GeC2O6 (C222)

This crystal was derived from SiO2 (P6222) by replacing 33.3% of the Si by Ge in an ordered pattern, then replacing Si by C.

How was it computed?
The geometry is from PBEsol (VASP, 520 eV cutoff) under symmetry constraints. Single-point runs followed with the hybrid PBE0@PBE (GPAW). Values from the machine-learned potential SevenNet-0 follow a separate relaxation.

Computing times, on virtual CPUs of a shared server
Method | k-points | One run
PBEsol (VASP) | 6×6×5 | not given
PBE0@PBE (GPAW) | 4×4×3 | 3.9 min on 2 CPUs
SevenNet-0 | n/a | under 1 s on 1 CPU
One run is the wall time to compute the 9-atom cell from scratch, at fixed geometry with those k-points, plus any analysis of its bands, orbitals and charges, which differs between methods.

A machine-learned potential finds that this structure, once disturbed, distorts and gains at least 179 meV per atom. The formation energy's elemental references include diamond-cubic C.

What does the calculation predict?
Method | Band gap (eV) | Formation energy (eV/atom) | Volume per atom (Å³) | Harmonic-mean electron mass (m_e)
PBEsol | 4.28 | −1.024 | 10.49 | 0.760
PBE0@PBE | 7.23 | n/a | n/a | n/a
SevenNet-0 | n/a | −1.027 | 10.73 | n/a

In PBEsol the gap is direct; the valence edge is mainly O p; the conduction edge is mainly Ge s, O s and O p.

What is known of its stability?
At 0 K, SevenNet-0 finds it unstable, with imaginary vibration at the zone centre (down to 224i cm⁻¹).

Where are the atoms?
The crystal is orthorhombic (C222). Its primitive cell in extended XYZ format, in Å:
9
Lattice="2.2268 4.1172 0 -4.4536 0 0 0 0 5.1484" pbc="T T T"
O -1.048 3.197 2.412
O -3.275 0.92 4.452
O -2.227 2.408 0.858
O -1.178 0.92 2.412
O 1.048 3.197 4.452
O 0 1.709 0.858
Ge -2.227 0 3.432
C -1.113 2.059 1.643
C 1.113 2.059 0.073

Ge has 4 O at 1.73 Å; C has 4 O at 1.38 to 1.41 Å.